Relaxed structures from a DFT study of interstitial Ru in AlF3 (R-3c)

They can include metastable forms and reference structures, such as a clean host or a free molecule. Learned potentials proposed many of the starting structures, and made any amorphous part.

A periodic cell (Al38F114Ru, charge +2), relaxed in r2SCAN:
153
Lattice="0 0 -12.4844 7.326 9.8692 4.1615 12.21 -1.4099 -4.1615" pbc="T T T"
F 12.65 0.017 -15.636
Al 12.22 1.407 -14.575
F 13.672 1.089 -13.562
F 6.32 0.342 -13.525
F 11.222 0.339 -13.546
F 8.767 1.095 -13.532
F 11.796 2.819 -13.534
F 16.133 5.329 -13.503
Al 4.876 0.006 -12.506
Al 9.793 0.022 -12.516
Al 12.153 4.206 -12.449
F 10.786 -1.062 -11.463
F 3.434 -0.327 -11.479
F 8.354 -0.311 -11.473
F 10.198 1.42 -11.455
F 15.661 3.885 -11.466
F 12.624 5.64 -11.465
F 15.664 7.391 -11.467
F 18.1 8.128 -11.462
F 5.328 1.39 -11.44
F 3.468 3.072 -11.445
F 8.307 3.147 -11.431
F 13.204 3.16 -11.434
F 5.869 3.886 -11.443
F 10.735 3.897 -11.439
Al 4.921 2.789 -10.382
Al 9.746 2.809 -10.396
Al 14.654 2.805 -10.413
Al 12.193 7.052 -10.413
Al 17.102 7.061 -10.413
F 2.009 0.015 -9.399
F 6.914 -0.038 -9.352
F 11.781 -0.013 -9.381
F 3.903 1.735 -9.357
F 8.761 1.718 -9.362
F 13.638 1.748 -9.371
F 6.342 2.468 -9.353
F 11.193 2.486 -9.364
F 4.468 4.231 -9.377
F 9.316 4.227 -9.37
F 14.243 4.221 -9.364
F 6.309 5.989 -9.372
F 11.181 5.978 -9.378
F 16.082 5.997 -9.364
F 8.744 6.732 -9.385
F 13.624 6.701 -9.364
F 11.785 8.461 -9.372
F 16.676 8.474 -9.379
Al 14.65 5.64 -8.357
Al 9.732 5.653 -8.354
Al 2.454 1.412 -8.348
Al 7.341 1.401 -8.308
Al 12.206 1.402 -8.344
Al 4.929 5.605 -8.288
F 3.454 0.313 -7.314
F 8.348 0.321 -7.281
F 13.215 0.319 -7.318
F 5.9 1.033 -7.295
F 1.02 1.097 -7.318
F 10.781 1.103 -7.279
F 2.869 2.817 -7.299
F 7.769 2.802 -7.269
F 12.643 2.819 -7.276
F 5.906 4.53 -7.277
F 10.741 4.573 -7.311
F 15.66 4.578 -7.266
F 8.319 5.304 -7.294
F 13.225 5.296 -7.266
F 5.31 7.036 -7.271
F 15.063 7.045 -7.266
F 10.174 7.054 -7.302
F 8.304 8.796 -7.319
F 13.21 8.789 -7.276
Al 0.037 0.024 -6.297
Al 4.872 -0.01 -6.252
Al 12.139 4.226 -6.312
Al 9.726 8.482 -6.297
Al 14.68 8.521 -6.312
Al 9.772 0.05 -6.222
Al 7.343 4.218 -6.235
F 14.186 1.383 -5.264
F 18.568 7.367 -5.263
F 11.194 8.17 -5.263
F 6.307 -0.35 -5.212
F 11.195 -0.304 -5.196
F 4.447 1.389 -5.224
F 9.34 1.441 -5.193
F 6.33 3.138 -5.208
F 11.225 3.19 -5.191
F 3.881 3.877 -5.217
F 8.78 3.912 -5.201
F 13.685 3.946 -5.205
F 6.9 5.634 -5.203
F 11.786 5.66 -5.216
F 16.6 5.653 -5.207
F 13.664 7.322 -5.207
F 8.769 7.393 -5.22
F 6.316 8.12 -5.209
F 16.099 8.109 -5.216
Ru 14.65 5.641 -4.381
Al 12.198 -1.398 -4.187
Al 14.689 2.637 -4.176
Al 4.886 2.784 -4.193
Al 7.332 7.052 -4.183
Al 12.029 7.106 -4.175
Al 17.23 7.176 -4.176
Al 9.764 2.839 -4.147
F 2.879 -0.024 -3.157
F 7.764 8.467 -3.155
F 7.771 0.03 -3.116
F 5.895 1.735 -3.133
F 10.803 1.776 -3.134
F 3.452 2.466 -3.141
F 8.336 2.509 -3.109
F 13.254 2.504 -3.147
F 5.317 4.197 -3.148
F 15.194 4.155 -3.092
F 10.196 4.252 -3.12
F 13.088 5.911 -3.095
F 8.304 5.968 -3.118
F 5.886 6.721 -3.115
F 10.688 6.738 -3.123
F 15.666 6.857 -3.095
F 12.632 8.416 -3.147
F 17.581 8.521 -3.123
Al 4.92 5.582 -2.15
Al 2.441 1.364 -2.136
Al 7.324 1.432 -2.074
Al 9.719 5.621 -2.06
Al 14.651 5.637 -1.825
F 1.422 0.326 -1.076
F 3.862 1.081 -1.058
F 3.853 4.561 -1.052
F 11.195 5.292 -1.054
F 11.197 8.761 -1.078
F 16.077 8.805 -1.054
F 8.772 9.53 -1.076
F 6.871 2.831 -1.041
F 13.639 4.511 -1.019
F 8.731 4.551 -1.031
F 6.274 5.308 -1.029
F 9.315 7.03 -1.035
F 14.179 7.078 -1.022
Al 7.307 4.219 0.015
Al 9.76 8.445 -0.025
Al 14.657 8.516 0.034
F 7.709 5.65 1.028
F 5.853 7.408 1.014
F 10.77 7.383 1.022
F 8.309 8.129 1.009
F 13.226 8.129 1.05
Al 7.32 7.062 2.071
F 6.869 8.478 3.083

A periodic cell (Al38F114Ru), relaxed in r2SCAN:
153
Lattice="0 0 -12.4844 7.326 9.8692 4.1615 12.21 -1.4099 -4.1615" pbc="T T T"
F 12.645 -0.069 -15.673
Al 11.889 1.187 -14.697
F 13.446 1.025 -13.586
F 6.288 0.306 -13.496
F 8.693 1.047 -13.456
F 11.715 2.977 -13.49
F 16.102 5.276 -13.515
F 11.157 0.277 -13.395
Al 4.868 0.001 -12.446
Al 9.702 -0.025 -12.42
Al 12.201 4.317 -12.429
F 15.666 7.413 -11.451
F 18.129 8.087 -11.464
F 10.709 -1.085 -11.374
F 3.438 -0.319 -11.42
F 8.28 -0.335 -11.406
F 5.343 1.392 -11.412
F 10.165 1.415 -11.425
F 8.351 3.175 -11.433
F 13.216 3.221 -11.435
F 5.945 3.915 -11.398
F 10.781 3.942 -11.383
F 15.693 3.887 -11.437
F 12.662 5.697 -11.418
Al 12.195 -1.395 -10.399
Al 4.91 2.821 -10.395
Al 9.768 2.829 -10.386
Al 14.652 2.829 -10.421
Al 12.211 7.093 -10.384
Al 17.098 7.06 -10.422
F 1.982 -0.01 -9.375
F 6.877 -0.019 -9.35
F 11.776 0.003 -9.355
F 8.748 1.746 -9.367
F 13.643 1.747 -9.399
F 3.784 1.796 -9.429
F 11.201 2.479 -9.358
F 14.247 4.244 -9.372
F 6.336 5.955 -9.365
F 11.206 5.995 -9.367
F 16.1 5.981 -9.388
F 13.659 6.747 -9.363
F 6.306 2.46 -9.336
F 4.488 4.217 -9.339
F 9.348 4.223 -9.326
F 8.755 6.692 -9.332
F 16.66 8.442 -9.343
F 11.763 8.473 -9.337
Al 2.349 1.453 -8.387
Al 7.332 1.389 -8.318
Al 12.228 1.415 -8.334
Al 4.926 5.619 -8.299
Al 9.792 5.634 -8.304
Al 14.683 5.661 -8.348
F 2.798 2.861 -7.36
F 8.351 0.272 -7.343
F 3.435 0.407 -7.324
F 13.247 0.352 -7.297
F 0.972 1.093 -7.282
F 5.902 1.077 -7.273
F 10.803 1.054 -7.295
F 7.774 2.784 -7.275
F 12.692 2.842 -7.335
F 10.845 4.58 -7.292
F 15.686 4.579 -7.31
F 13.253 5.353 -7.308
F 5.315 7.05 -7.289
F 10.217 7.051 -7.277
F 15.093 7.059 -7.287
F 8.35 8.762 -7.319
F 13.19 8.768 -7.257
F 5.97 4.586 -7.242
F 8.418 5.258 -7.204
Al 9.784 -0.069 -6.307
Al 4.852 0.023 -6.265
Al 12.298 4.259 -6.29
Al 7.416 4.17 -6.178
Al 14.63 8.438 -6.219
Al 9.764 8.456 -6.243
F 11.218 -0.404 -5.275
F 9.318 1.342 -5.33
F 13.771 3.927 -5.272
F 6.292 -0.346 -5.218
F 4.452 1.413 -5.201
F 14.279 1.44 -5.246
F 6.334 3.115 -5.198
F 11.379 3.167 -5.232
F 3.877 3.871 -5.232
F 11.828 5.634 -5.186
F 16.677 5.619 -5.22
F 8.771 7.383 -5.201
F 13.642 7.369 -5.184
F 18.546 7.354 -5.212
F 6.33 8.109 -5.239
F 11.197 8.119 -5.201
F 16.081 8.094 -5.202
F 8.821 3.696 -5.138
F 7 5.59 -5.137
Al 4.892 2.822 -4.172
Al 14.802 2.846 -4.237
Al 17.109 7.013 -4.185
Al 7.334 7.079 -4.171
Al 12.201 7.064 -4.145
Al 9.738 2.428 -4.025
F 5.352 4.259 -3.183
F 15.143 4.266 -3.159
F 5.88 6.766 -3.158
F 17.556 8.418 -3.165
F 7.738 8.523 -3.163
F 2.914 0.043 -3.123
F 7.69 0.008 -3.119
F 10.254 0.838 -3.12
F 5.858 1.752 -3.084
F 13.511 2.406 -3.14
F 3.468 2.511 -3.123
Ru 11.725 3.372 -3.124
F 9.983 4.441 -3.099
F 13.234 5.997 -3.107
F 15.69 6.714 -3.114
F 10.778 6.779 -3.074
F 12.622 8.487 -3.136
F 8.272 2.456 -3.05
F 8.284 6.115 -3.017
Al 2.463 1.431 -2.083
Al 14.687 5.642 -2.074
Al 4.936 5.659 -2.136
Al 7.272 1.384 -2.028
Al 9.715 5.772 -1.996
F 1.446 0.325 -1.077
F 3.979 4.552 -1.114
F 6.349 5.314 -1.063
F 11.165 8.822 -1.066
F 16.08 8.781 -1.065
F 3.878 1.082 -1.016
F 6.88 2.818 -1.001
F 8.764 4.611 -0.992
F 13.629 4.603 -1.043
F 11.168 5.42 -0.964
F 14.242 7.048 -1.037
F 9.282 7.13 -0.97
F 8.744 9.572 -1.019
Al 7.335 4.239 0.011
Al 9.765 8.523 0.033
Al 14.643 8.472 -0.013
F 3.599 3.184 0.945
F 7.782 5.654 1.039
F 5.912 7.356 1.022
F 13.212 8.145 1.041
F 10.783 7.433 1.052
F 8.351 8.163 1.096
Al 7.341 7.03 2.08
F 6.882 8.416 3.112
Al 7.333 9.815 4.108

A periodic cell (Al38F114Ru, charge -2), relaxed in r2SCAN:
153
Lattice="0 0 -12.4844 7.326 9.8692 4.1615 12.21 -1.4099 -4.1615" pbc="T T T"
Al 12.213 -1.369 -16.614
F 12.593 0.02 -15.601
Al 11.817 1.317 -14.427
F 13.57 0.949 -13.579
F 11.157 -0.086 -13.453
F 6.325 0.343 -13.519
F 16.179 5.309 -13.528
F 8.739 1.016 -13.443
Al 12.05 3.87 -12.875
F 11.612 2.056 -12.732
Al 4.905 -0.029 -12.49
Al 9.713 -0.111 -12.423
F 8.243 -0.417 -11.45
F 3.465 -0.341 -11.453
F 13.271 3.24 -11.524
F 10.742 3.874 -11.496
F 15.669 7.377 -11.458
F 5.369 1.365 -11.424
F 8.338 3.162 -11.44
F 5.974 3.907 -11.401
F 15.732 3.883 -11.438
F 12.647 5.644 -11.447
F 18.104 8.071 -11.447
F 10.689 -1.173 -11.328
F 10.007 1.239 -11.272
Al 14.623 2.843 -10.473
Al 12.238 6.991 -10.466
Al 12.208 -1.4 -10.389
Al 4.935 2.804 -10.407
Al 9.786 2.812 -10.432
Al 17.084 7.034 -10.404
F 11.777 -0.002 -9.354
F 13.634 1.731 -9.439
F 3.857 1.767 -9.411
F 11.212 2.479 -9.389
F 4.519 4.22 -9.36
F 9.368 4.237 -9.377
F 14.235 4.212 -9.362
F 16.095 5.924 -9.379
F 11.208 5.998 -9.364
F 13.668 6.72 -9.358
F 11.832 8.444 -9.381
F 2.062 -0.051 -9.336
F 6.913 -0.022 -9.345
F 8.753 1.801 -9.311
F 6.327 2.456 -9.343
F 6.372 5.975 -9.346
F 8.779 6.719 -9.349
F 16.549 8.354 -9.312
Al 2.398 1.433 -8.367
Al 12.231 1.424 -8.353
Al 7.346 1.401 -8.303
Al 4.947 5.619 -8.302
Al 9.8 5.632 -8.332
Al 14.651 5.626 -8.342
F 12.716 2.845 -7.378
F 8.35 0.3 -7.3
F 3.46 0.383 -7.297
F 13.257 0.372 -7.294
F 0.997 1.068 -7.269
F 5.905 1.075 -7.276
F 10.805 1.063 -7.311
F 2.859 2.834 -7.337
F 7.766 2.792 -7.256
F 5.986 4.582 -7.255
F 10.833 4.59 -7.316
F 15.681 4.571 -7.294
F 8.402 5.278 -7.257
F 13.233 5.308 -7.278
F 5.34 7.037 -7.266
F 15.072 7.007 -7.258
F 10.204 7.054 -7.288
F 13.189 8.746 -7.256
F 8.357 8.816 -7.276
Al 4.879 0.012 -6.251
Al 9.791 -0.008 -6.26
Al 12.236 4.196 -6.26
Al 7.444 4.194 -6.166
Al 14.626 8.413 -6.216
Al 9.788 8.453 -6.25
F 11.242 3.028 -5.411
F 11.231 -0.37 -5.259
F 9.353 1.381 -5.255
F 13.72 3.891 -5.251
F 6.317 -0.34 -5.217
F 4.476 1.409 -5.189
F 14.294 1.451 -5.222
F 6.32 3.15 -5.211
F 3.85 3.865 -5.226
F 6.967 5.633 -5.162
F 11.807 5.596 -5.158
F 16.703 5.643 -5.207
F 8.779 7.386 -5.205
F 13.646 7.354 -5.172
F 18.579 7.356 -5.162
F 6.322 8.124 -5.208
F 11.233 8.09 -5.232
F 16.092 8.097 -5.204
F 8.809 3.801 -5.145
Al 4.9 2.84 -4.178
Al 14.811 2.868 -4.211
Al 17.117 7.045 -4.158
Al 7.346 7.08 -4.166
Al 12.201 7.041 -4.133
Al 10.009 2.431 -3.926
F 5.352 4.28 -3.184
F 15.253 4.337 -3.221
F 7.708 -0.003 -3.117
F 2.895 0.055 -3.11
F 5.919 1.793 -3.105
F 3.492 2.506 -3.109
F 8.39 2.469 -3.056
F 10.085 4.542 -3.106
F 13.247 5.993 -3.102
F 5.886 6.777 -3.144
F 15.691 6.757 -3.111
F 10.772 6.875 -3.068
F 7.756 8.514 -3.142
F 12.652 8.488 -3.14
F 17.544 8.462 -3.144
F 10.257 0.816 -3.05
F 13.654 2.511 -3.015
F 8.29 6.115 -3.022
Ru 11.867 3.496 -2.861
Al 2.464 1.446 -2.062
Al 7.36 1.413 -2.062
Al 14.72 5.638 -2.066
Al 4.934 5.674 -2.127
Al 9.751 5.799 -1.977
F 3.967 4.565 -1.129
F 14.281 7.071 -1.064
F 1.447 0.376 -1.03
F 3.897 1.068 -1.028
F 6.926 2.834 -1.022
F 8.752 4.644 -1
F 13.766 4.59 -1.044
F 6.337 5.32 -1.05
F 9.224 7.184 -0.995
F 11.182 8.828 -1.046
F 16.103 8.8 -1.042
F 8.762 9.606 -1.004
F 11.116 5.56 -0.883
Al 7.356 4.254 0.009
Al 9.768 8.525 0.04
Al 14.661 8.461 -0.007
F 3.666 3.174 0.908
F 7.766 5.686 1.045
F 13.228 8.133 1.018
F 5.906 7.396 1.069
F 10.76 7.454 1.062
F 8.338 8.198 1.1
Al 7.35 7.076 2.106
F 6.928 8.467 3.156

A periodic cell (Al38F114Ru, charge -4), relaxed in r2SCAN:
153
Lattice="0 0 -12.4844 7.326 9.8692 4.1615 12.21 -1.4099 -4.1615" pbc="T T T"
F 12.641 -0.047 -15.537
Al 12.299 1.442 -14.594
F 11.789 2.84 -13.563
F 16.11 5.161 -13.553
F 6.321 0.319 -13.526
F 11.207 0.382 -13.54
F 8.766 1.02 -13.529
F 13.64 1.088 -13.436
Al 12.276 4.261 -12.576
Al 4.889 0.018 -12.468
Al 9.805 -0.004 -12.47
F 10.208 1.421 -11.454
F 8.408 3.162 -11.504
F 13.238 3.176 -11.493
F 10.828 3.904 -11.506
F 12.626 5.662 -11.486
F 17.483 5.701 -11.483
F 10.797 -1.058 -11.426
F 8.376 -0.352 -11.413
F 5.382 1.36 -11.424
F 3.188 2.269 -11.399
F 15.647 3.924 -11.419
F 15.644 7.426 -11.398
F 18.082 8.144 -11.439
F 6.055 3.825 -11.271
F 3.749 4.297 -10.754
Al 4.762 2.817 -10.411
Al 14.644 2.85 -10.403
Al 9.792 2.853 -10.449
Al 12.205 7.072 -10.444
Al 17.085 7.059 -10.399
Al 12.225 -1.384 -10.331
F 11.82 0.174 -9.48
F 9.322 4.299 -9.481
F 2.037 0.052 -9.393
F 13.641 1.81 -9.351
F 6.353 2.313 -9.44
F 11.196 2.564 -9.405
F 14.152 4.274 -9.427
F 11.168 6.016 -9.405
F 16.051 5.999 -9.395
F 13.635 6.721 -9.42
F 8.725 6.792 -9.401
F 6.967 -0.067 -9.317
F 8.797 1.801 -9.35
F 6.349 6 -9.326
F 11.821 8.428 -9.34
F 16.694 8.46 -9.34
F 3.944 1.701 -9.204
F 4.809 3.968 -8.881
Al 9.7 5.693 -8.411
Al 2.452 1.417 -8.291
Al 7.336 1.395 -8.337
Al 12.179 1.454 -8.33
Al 4.906 5.616 -8.296
Al 14.608 5.646 -8.349
F 12.559 2.916 -7.416
F 10.675 4.593 -7.403
F 15.558 4.562 -7.383
F 8.312 5.251 -7.386
F 13.105 5.373 -7.353
F 8.34 0.4 -7.252
F 13.17 0.366 -7.294
F 1 1.029 -7.318
F 5.896 1.062 -7.283
F 10.754 1.204 -7.271
F 7.651 2.845 -7.279
F 10.109 7.043 -7.28
F 15.035 7.063 -7.336
F 8.304 8.799 -7.286
F 13.253 8.806 -7.275
F 10.782 9.468 -7.307
F 3.422 0.342 -7.213
F 2.84 2.815 -7.223
F 5.883 4.762 -7.044
Al 12.048 4.277 -6.343
Al 4.892 0.02 -6.228
Al 9.799 0.008 -6.238
Al 7.331 4.253 -6.22
Al 14.689 8.419 -6.214
Al 9.734 8.488 -6.247
F 17.516 6.067 -5.745
F 10.978 3.187 -5.367
F 13.221 3.74 -5.274
F 7.154 5.737 -5.304
F 11.63 5.706 -5.279
F 6.343 -0.359 -5.244
F 9.292 1.404 -5.175
F 14.229 1.4 -5.247
F 4.54 1.453 -5.193
F 3.852 3.922 -5.188
F 8.709 3.868 -5.179
F 13.559 7.384 -5.242
F 16.044 7.997 -5.168
F 6.317 8.149 -5.222
F 11.172 8.17 -5.223
F 8.793 -1.004 -5.106
F 11.219 -0.198 -5.092
F 6.304 3.279 -5.088
F 8.763 7.506 -5.122
F 18.856 7.664 -4.899
Ru 14.902 4.803 -4.653
Al 12.182 -1.376 -4.165
Al 9.755 2.806 -4.164
Al 16.602 6.417 -4.22
Al 12.14 7.072 -4.182
Al 4.852 2.893 -4.079
Al 7.277 7.052 -4.126
F 5.839 6.396 -3.447
F 10.846 1.792 -3.166
F 3.385 2.403 -3.199
F 10.688 6.758 -3.156
F 12.565 8.506 -3.159
F 2.812 -0.003 -3.115
F 7.694 -0.004 -3.126
F 5.895 1.784 -3.093
F 13.362 2.402 -3.079
F 8.362 2.456 -3.092
F 10.169 4.244 -3.141
F 8.323 5.989 -3.096
F 13.072 6.069 -3.102
F 7.653 8.429 -3.054
F 5.087 4.209 -2.951
F 17.68 8.609 -3.016
F 15.727 7.159 -2.757
Al 14.823 5.559 -2.359
Al 2.41 1.425 -2.069
Al 7.319 1.394 -2.07
Al 9.747 5.655 -2.085
Al 4.689 5.734 -1.798
F 3.857 0.926 -1.116
F 13.669 4.559 -1.139
F 11.203 5.329 -1.085
F 9.358 7.085 -1.052
F 8.946 9.634 -1.136
F 1.396 0.335 -1.045
F 6.998 2.788 -1.018
F 8.766 4.601 -1.024
F 6.322 5.253 -1.026
F 14.219 6.974 -0.959
F 11.261 8.805 -0.993
F 4.455 3.367 -0.65
Al 7.29 4.228 0.018
Al 14.652 8.41 -0.046
Al 9.751 8.499 -0.023
Al 2.981 3.936 0.131
F 7.75 5.665 1.042
F 5.843 7.392 1.041
F 10.765 7.412 1.027
F 8.343 8.132 1.023
F 13.196 8.157 1.025
Al 7.252 7.103 2.026
F 6.871 8.501 3.118

A periodic cell (Al38F114Ru, charge -1, atomic moments summing to 1 μB), relaxed in r2SCAN:
153
Lattice="0 0 -12.4844 7.326 9.8692 4.1615 12.21 -1.4099 -4.1615" pbc="T T T"
F 12.602 0.003 -15.632
Al 11.815 1.333 -14.644
F 13.49 1.035 -13.558
F 6.31 0.349 -13.518
F 8.711 1.059 -13.452
F 16.082 5.269 -13.502
F 11.166 0.233 -13.399
F 11.649 2.732 -13.134
Al 4.893 0.012 -12.472
Al 9.716 -0.017 -12.424
Al 12.172 4.24 -12.418
F 15.658 7.406 -11.45
F 18.111 8.089 -11.459
F 10.703 -1.088 -11.364
F 3.46 -0.314 -11.437
F 8.284 -0.338 -11.408
F 5.36 1.395 -11.421
F 10.143 1.405 -11.392
F 8.357 3.188 -11.44
F 13.248 3.257 -11.368
F 5.963 3.918 -11.401
F 15.711 3.884 -11.418
F 12.651 5.687 -11.448
F 10.762 4.012 -11.293
Al 12.195 -1.388 -10.402
Al 4.918 2.826 -10.404
Al 9.763 2.842 -10.376
Al 14.668 2.824 -10.401
Al 12.215 7.078 -10.408
Al 17.088 7.068 -10.413
F 2.015 -0.007 -9.366
F 6.87 -0.013 -9.357
F 11.782 0.003 -9.358
F 13.66 1.708 -9.414
F 3.81 1.799 -9.429
F 8.741 1.751 -9.364
F 11.196 2.479 -9.356
F 6.328 5.989 -9.36
F 11.179 6.021 -9.399
F 16.086 5.988 -9.375
F 13.646 6.724 -9.366
F 11.794 8.481 -9.361
F 6.312 2.466 -9.344
F 4.501 4.228 -9.348
F 9.302 4.227 -9.31
F 14.268 4.228 -9.337
F 8.749 6.718 -9.348
F 16.637 8.441 -9.334
Al 2.356 1.473 -8.389
Al 7.33 1.397 -8.318
Al 12.234 1.418 -8.341
Al 4.927 5.624 -8.293
Al 9.775 5.656 -8.324
Al 14.665 5.655 -8.328
F 8.339 0.269 -7.351
F 12.756 2.862 -7.422
F 10.858 4.636 -7.363
F 3.442 0.412 -7.322
F 13.248 0.358 -7.292
F 10.797 1.035 -7.325
F 0.986 1.093 -7.271
F 5.901 1.084 -7.275
F 7.766 2.795 -7.287
F 2.834 2.864 -7.342
F 15.69 4.591 -7.296
F 13.247 5.343 -7.28
F 5.307 7.057 -7.281
F 10.195 7.083 -7.303
F 15.085 7.061 -7.284
F 8.347 8.813 -7.301
F 13.202 8.775 -7.278
F 5.976 4.594 -7.25
F 8.402 5.295 -7.22
Al 4.856 0.023 -6.274
Al 9.773 -0.046 -6.3
Al 12.242 4.202 -6.304
Al 9.767 8.476 -6.253
Al 7.429 4.185 -6.178
Al 14.626 8.444 -6.223
F 11.198 2.997 -5.587
F 11.21 -0.379 -5.276
F 9.267 1.332 -5.322
F 13.722 3.888 -5.286
F 6.295 -0.357 -5.231
F 4.467 1.413 -5.197
F 14.286 1.444 -5.241
F 6.327 3.135 -5.211
F 8.808 3.742 -5.169
F 3.886 3.874 -5.211
F 11.797 5.599 -5.181
F 16.679 5.635 -5.213
F 8.768 7.401 -5.207
F 13.63 7.365 -5.197
F 18.541 7.366 -5.203
F 6.321 8.123 -5.232
F 11.198 8.101 -5.221
F 16.068 8.099 -5.197
F 6.983 5.614 -5.142
Al 12.206 -1.391 -4.173
Al 4.91 2.827 -4.168
Al 14.792 2.856 -4.235
Al 12.19 7.048 -4.156
Al 17.096 7.029 -4.173
Al 7.333 7.091 -4.174
Al 9.895 2.442 -4.074
F 5.358 4.27 -3.174
F 15.177 4.305 -3.191
F 9.996 4.534 -3.159
F 5.875 6.782 -3.155
F 17.543 8.43 -3.159
F 7.731 8.54 -3.17
F 12.628 8.491 -3.156
F 2.899 0.048 -3.118
F 7.692 0 -3.128
F 10.236 0.821 -3.118
F 5.893 1.772 -3.099
F 3.485 2.506 -3.12
F 8.346 2.46 -3.091
F 13.583 2.468 -3.084
Ru 11.779 3.49 -3.12
F 13.227 5.992 -3.112
F 15.678 6.727 -3.099
F 8.271 6.156 -2.999
F 10.79 6.832 -3.046
Al 2.462 1.442 -2.075
Al 7.335 1.417 -2.069
Al 14.67 5.625 -2.069
Al 4.936 5.672 -2.13
Al 9.726 5.772 -2.004
F 1.443 0.362 -1.051
F 3.966 4.569 -1.123
F 13.605 4.557 -1.055
F 6.341 5.331 -1.053
F 11.167 8.834 -1.065
F 16.077 8.761 -1.077
F 3.887 1.086 -1.025
F 6.909 2.843 -1.028
F 8.759 4.629 -0.999
F 11.154 5.362 -0.952
F 14.23 7.031 -1.031
F 9.298 7.129 -0.962
F 8.743 9.571 -1.023
Al 7.345 4.255 0.006
Al 9.764 8.53 0.03
Al 14.648 8.468 -0.02
F 3.638 3.192 0.918
F 7.768 5.68 1.042
F 5.901 7.38 1.037
F 10.784 7.45 1.043
F 13.216 8.138 1.031
F 8.342 8.182 1.088
Al 7.331 7.068 2.087
F 6.904 8.461 3.126

A periodic cell (Al38F114Ru, charge +1, atomic moments summing to 2.9 μB), relaxed in r2SCAN:
153
Lattice="0 0 -12.4844 7.326 9.8692 4.1615 12.21 -1.4099 -4.1615" pbc="T T T"
F 12.634 0.003 -15.61
Al 12.196 1.397 -14.553
F 6.32 0.327 -13.521
F 11.211 0.324 -13.522
F 8.764 1.071 -13.521
F 13.65 1.073 -13.536
F 11.783 2.812 -13.516
F 16.085 5.298 -13.514
Al 4.881 0.004 -12.493
Al 9.786 0.004 -12.491
Al 12.186 4.218 -12.462
F 8.353 -0.34 -11.451
F 18.103 8.134 -11.454
F 10.787 -1.075 -11.444
F 3.454 -0.335 -11.448
F 5.318 1.407 -11.44
F 10.191 1.408 -11.444
F 3.476 3.142 -11.439
F 8.324 3.141 -11.426
F 13.211 3.147 -11.44
F 5.889 3.891 -11.437
F 10.757 3.89 -11.438
F 15.666 3.882 -11.447
F 12.619 5.636 -11.434
F 15.667 7.402 -11.444
Al 4.912 2.81 -10.385
Al 9.762 2.814 -10.394
Al 14.653 2.801 -10.415
Al 12.195 7.053 -10.406
Al 17.107 7.063 -10.415
F 2.013 0.006 -9.378
F 6.921 0.038 -9.371
F 11.791 0.006 -9.387
F 3.892 1.742 -9.364
F 13.643 1.738 -9.371
F 11.197 2.478 -9.371
F 4.466 4.231 -9.368
F 9.332 4.237 -9.368
F 14.233 4.223 -9.386
F 6.318 5.987 -9.361
F 11.19 5.98 -9.361
F 16.08 6.008 -9.369
F 8.758 6.731 -9.37
F 13.628 6.707 -9.354
F 11.783 8.457 -9.36
F 16.681 8.463 -9.361
F 8.767 1.748 -9.345
F 6.334 2.496 -9.344
Al 14.651 5.626 -8.378
Al 2.453 1.411 -8.339
Al 7.337 1.427 -8.298
Al 12.202 1.393 -8.343
Al 4.896 5.631 -8.312
Al 9.743 5.655 -8.338
F 15.732 4.567 -7.354
F 3.452 0.337 -7.29
F 8.337 0.336 -7.273
F 13.22 0.335 -7.29
F 1.018 1.088 -7.303
F 5.898 1.07 -7.274
F 10.771 1.077 -7.282
F 2.877 2.816 -7.295
F 7.766 2.825 -7.266
F 12.587 2.81 -7.322
F 5.894 4.556 -7.284
F 10.737 4.582 -7.286
F 13.228 5.224 -7.301
F 8.321 5.309 -7.291
F 5.305 7.05 -7.281
F 10.186 7.055 -7.291
F 8.324 8.801 -7.298
F 13.23 8.812 -7.29
F 15.019 7.029 -7.246
Al 0.036 0.018 -6.268
Al 12.123 4.182 -6.286
Al 9.75 8.472 -6.267
Al 14.658 8.533 -6.259
Al 4.876 0.008 -6.232
Al 9.763 0.035 -6.215
Al 7.322 4.232 -6.238
F 16.924 5.707 -5.284
F 6.31 -0.33 -5.19
F 11.199 -0.306 -5.19
F 4.437 1.4 -5.201
F 9.31 1.421 -5.179
F 6.306 3.149 -5.208
F 11.128 3.161 -5.222
F 13.525 3.664 -5.246
F 3.871 3.881 -5.197
F 8.736 3.904 -5.179
F 6.901 5.645 -5.218
F 11.852 5.627 -5.182
F 8.766 7.384 -5.223
F 13.551 7.539 -5.179
F 18.593 7.453 -5.167
F 6.33 8.128 -5.218
F 11.159 8.119 -5.195
F 16.083 8.122 -5.18
Ru 14.7 5.61 -5.033
Al 12.205 -1.4 -4.174
Al 4.879 2.792 -4.171
Al 7.35 7.054 -4.189
Al 14.638 2.713 -4.127
Al 9.734 2.825 -4.136
Al 12.117 7.088 -4.117
Al 17.196 7.126 -4.133
F 5.925 6.68 -3.174
F 2.875 -0.016 -3.136
F 7.761 0.014 -3.111
F 5.89 1.728 -3.124
F 10.768 1.756 -3.114
F 3.449 2.474 -3.12
F 8.315 2.498 -3.095
F 13.213 2.457 -3.106
F 5.319 4.181 -3.108
F 10.188 4.233 -3.113
F 14.995 4.205 -3.07
F 8.327 5.969 -3.122
F 10.724 6.713 -3.112
F 15.703 6.702 -3.096
F 7.759 8.461 -3.134
F 12.607 8.464 -3.103
F 17.542 8.493 -3.091
F 13.167 6.023 -3.033
Al 2.446 1.374 -2.103
Al 7.319 1.409 -2.066
Al 4.964 5.604 -2.14
Al 9.74 5.621 -2.059
Al 14.634 5.65 -1.981
F 1.429 0.321 -1.057
F 3.881 1.058 -1.056
F 6.327 5.256 -1.055
F 8.791 9.544 -1.065
F 2.056 2.759 -1.022
F 6.891 2.802 -1.017
F 8.754 4.543 -1.025
F 13.632 4.571 -1
F 3.828 4.679 -1.015
F 11.189 5.293 -1.036
F 9.323 7.036 -1.033
F 14.234 7.072 -1.019
F 11.202 8.782 -1.047
F 16.081 8.809 -1.036
Al 7.329 4.208 0.021
Al 9.765 8.45 -0.014
Al 14.654 8.488 0.022
F 7.738 5.638 1.041
F 5.902 7.405 1.046
F 10.769 7.383 1.036
F 8.329 8.125 1.029
F 13.221 8.122 1.052
Al 7.332 7.054 2.084
F 6.892 8.47 3.109
